Relaxed structures: BaSrHf2O6

Biaxial strain was applied to BaSrHf2O6 in the (001) plane. Positive strain is tensile. The atoms and the rest of the lattice relaxed, so that the only stress is the imposed one.

BaSrHf2O6 (P4/mmm), -0.8% biaxial strain in the (001) plane, relaxed in PBE (GPAW):
{"group": "P4/mmm", "cell": {"a": 4.151, "c": 8.401}, "sites": [["Ba", "1a", 0, 0, 0], ["Hf", "2h", 0.5, 0.5, 0.2533], ["O", "1c", 0.5, 0.5, 0], ["O", "1d", 0.5, 0.5, 0.5], ["O", "4i", 0, 0.5, 0.2564], ["Sr", "1b", 0, 0, 0.5]]}

BaSrHf2O6 (P4/mmm), +0.8% biaxial strain in the (001) plane, relaxed in PBE (GPAW):
{"group": "P4/mmm", "cell": {"a": 4.218, "c": 8.339}, "sites": [["Ba", "1a", 0, 0, 0], ["Hf", "2h", 0.5, 0.5, 0.2531], ["O", "1c", 0.5, 0.5, 0], ["O", "1d", 0.5, 0.5, 0.5], ["O", "4i", 0, 0.5, 0.2561], ["Sr", "1b", 0, 0, 0.5]]}

BaSrHf2O6 (P4/mmm), +1.6% biaxial strain in the (001) plane, relaxed in PBE (GPAW):
{"group": "P4/mmm", "cell": {"a": 4.252, "c": 8.311}, "sites": [["Ba", "1a", 0, 0, 0], ["Hf", "2h", 0.5, 0.5, 0.253], ["O", "1c", 0.5, 0.5, 0], ["O", "1d", 0.5, 0.5, 0.5], ["O", "4i", 0, 0.5, 0.2559], ["Sr", "1b", 0, 0, 0.5]]}

BaSrHf2O6 (P4/mmm), +1.6% biaxial strain in the (001) plane, relaxed in r2SCAN (VASP):
{"group": "P4/mmm", "cell": {"a": 4.2, "c": 8.207}, "sites": [["Ba", "1a", 0, 0, 0], ["Hf", "2h", 0.5, 0.5, 0.2531], ["O", "1c", 0.5, 0.5, 0], ["O", "1d", 0.5, 0.5, 0.5], ["O", "4i", 0, 0.5, 0.2561], ["Sr", "1b", 0, 0, 0.5]]}

BaSrHf2O6 (P4/mmm), +1.6% biaxial strain in the (001) plane, other dimensions held, relaxed in PBE (GPAW):
{"group": "P4/mmm", "cell": {"a": 4.252, "c": 8.369}, "sites": [["Ba", "1a", 0, 0, 0], ["Hf", "2h", 0.5, 0.5, 0.2531], ["O", "1c", 0.5, 0.5, 0], ["O", "1d", 0.5, 0.5, 0.5], ["O", "4i", 0, 0.5, 0.256], ["Sr", "1b", 0, 0, 0.5]]}
